Relaxed structures: Mg2Cd2S3Se

In Mg2Cd2S3Se, every Cd atom was replaced by Mn or Hg. Each began in the structure of Mg2Cd2S3Se, and the atoms and the lattice relaxed within its symmetry.

Mg2Cd2S3Se (R3m), relaxed in HSE06 (VASP):
{"group": "R3m", "cell": {"a": 4.129, "c": 40.522}, "sites": [["Cd", "3a", 0, 0, 0.0033], ["Cd", "3a", 0, 0, 0.4994], ["Mg", "3a", 0, 0, 0.2469], ["Mg", "3a", 0, 0, 0.7505], ["S", "3a", 0, 0, 0.0661], ["S", "3a", 0, 0, 0.5625], ["S", "3a", 0, 0, 0.8109], ["Se", "3a", 0, 0, 0.3104]]}

Mg2Cd2S3Se (R3m), relaxed in PBEsol (VASP):
{"group": "R3m", "cell": {"a": 4.11, "c": 40.198}, "sites": [["Cd", "3a", 0, 0, 0.0034], ["Cd", "3a", 0, 0, 0.4994], ["Mg", "3a", 0, 0, 0.2466], ["Mg", "3a", 0, 0, 0.7503], ["S", "3a", 0, 0, 0.0661], ["S", "3a", 0, 0, 0.5623], ["S", "3a", 0, 0, 0.8112], ["Se", "3a", 0, 0, 0.3106]]}

Mg2Mn2S3Se (R3m), spin-polarized, not the ground state, relaxed in PBEsol (VASP):
{"group": "R3m", "cell": {"a": 4.014, "c": 38.979}, "sites": [["Mg", "3a", 0, 0, 0.2466], ["Mg", "3a", 0, 0, 0.7509], ["Mn", "3a", 0, 0, 0.0035], ["Mn", "3a", 0, 0, 0.4988], ["S", "3a", 0, 0, 0.0641], ["S", "3a", 0, 0, 0.5597], ["S", "3a", 0, 0, 0.8138], ["Se", "3a", 0, 0, 0.3126]]}

Mg2Mn2S3Se (R3m), spin-polarized, not the ground state, relaxed in r2SCAN (VASP):
{"group": "R3m", "cell": {"a": 4.04, "c": 39.457}, "sites": [["Mg", "3a", 0, 0, 0.2468], ["Mg", "3a", 0, 0, 0.7509], ["Mn", "3a", 0, 0, 0.0034], ["Mn", "3a", 0, 0, 0.4991], ["S", "3a", 0, 0, 0.0645], ["S", "3a", 0, 0, 0.5605], ["S", "3a", 0, 0, 0.8129], ["Se", "3a", 0, 0, 0.312]]}

Mg2Hg2S3Se (R3m), relaxed in HSE06 (VASP):
{"group": "R3m", "cell": {"a": 4.149, "c": 40.44}, "sites": [["Hg", "3a", 0, 0, 0.5005], ["Hg", "3a", 0, 0, 0.9964], ["Mg", "3a", 0, 0, 0.25], ["Mg", "3a", 0, 0, 0.7536], ["S", "3a", 0, 0, 0.1893], ["S", "3a", 0, 0, 0.4371], ["S", "3a", 0, 0, 0.9333], ["Se", "3a", 0, 0, 0.6898]]}

Mg2Hg2S3Se (R3m), relaxed in PBEsol (VASP):
{"group": "R3m", "cell": {"a": 4.139, "c": 40.112}, "sites": [["Hg", "3a", 0, 0, 0.0038], ["Hg", "3a", 0, 0, 0.4993], ["Mg", "3a", 0, 0, 0.246], ["Mg", "3a", 0, 0, 0.7498], ["S", "3a", 0, 0, 0.0669], ["S", "3a", 0, 0, 0.563], ["S", "3a", 0, 0, 0.8109], ["Se", "3a", 0, 0, 0.3103]]}

Mg2Hg2S3Se (R3m), relaxed in r2SCAN (VASP):
{"group": "R3m", "cell": {"a": 4.147, "c": 40.484}, "sites": [["Hg", "3a", 0, 0, 0.5004], ["Hg", "3a", 0, 0, 0.9961], ["Mg", "3a", 0, 0, 0.25], ["Mg", "3a", 0, 0, 0.7538], ["S", "3a", 0, 0, 0.1896], ["S", "3a", 0, 0, 0.4369], ["S", "3a", 0, 0, 0.933], ["Se", "3a", 0, 0, 0.6901]]}

Mg2Mn2S3Se (R3m), held on the lattice of Mg2Cd2S3Se, spin-polarized, relaxed in HSE06 (VASP):
{"group": "R3m", "cell": {"a": 4.129, "c": 40.523}, "sites": [["Mg", "3a", 0, 0, 0.2491], ["Mg", "3a", 0, 0, 0.7529], ["Mn", "3a", 0, 0, 0.5008], ["Mn", "3a", 0, 0, 0.9969], ["S", "3a", 0, 0, 0.1874], ["S", "3a", 0, 0, 0.4393], ["S", "3a", 0, 0, 0.9356], ["Se", "3a", 0, 0, 0.688]]}

Mg2Mn2S3Se (R3m), held on the lattice of Mg2Cd2S3Se, spin-polarized, relaxed in PBEsol (VASP):
{"group": "R3m", "cell": {"a": 4.11, "c": 40.198}, "sites": [["Mg", "3a", 0, 0, 0.2491], ["Mg", "3a", 0, 0, 0.7532], ["Mn", "3a", 0, 0, 0.5009], ["Mn", "3a", 0, 0, 0.9965], ["S", "3a", 0, 0, 0.1865], ["S", "3a", 0, 0, 0.4405], ["S", "3a", 0, 0, 0.9363], ["Se", "3a", 0, 0, 0.6871]]}

Mg2Mn2S3Se (R3m), held on the lattice of Mg2Cd2S3Se, spin-polarized, relaxed in r2SCAN (VASP):
{"group": "R3m", "cell": {"a": 4.123, "c": 40.503}, "sites": [["Mg", "3a", 0, 0, 0.247], ["Mg", "3a", 0, 0, 0.7509], ["Mn", "3a", 0, 0, 0.0032], ["Mn", "3a", 0, 0, 0.4993], ["S", "3a", 0, 0, 0.0642], ["S", "3a", 0, 0, 0.5604], ["S", "3a", 0, 0, 0.8128], ["Se", "3a", 0, 0, 0.3122]]}
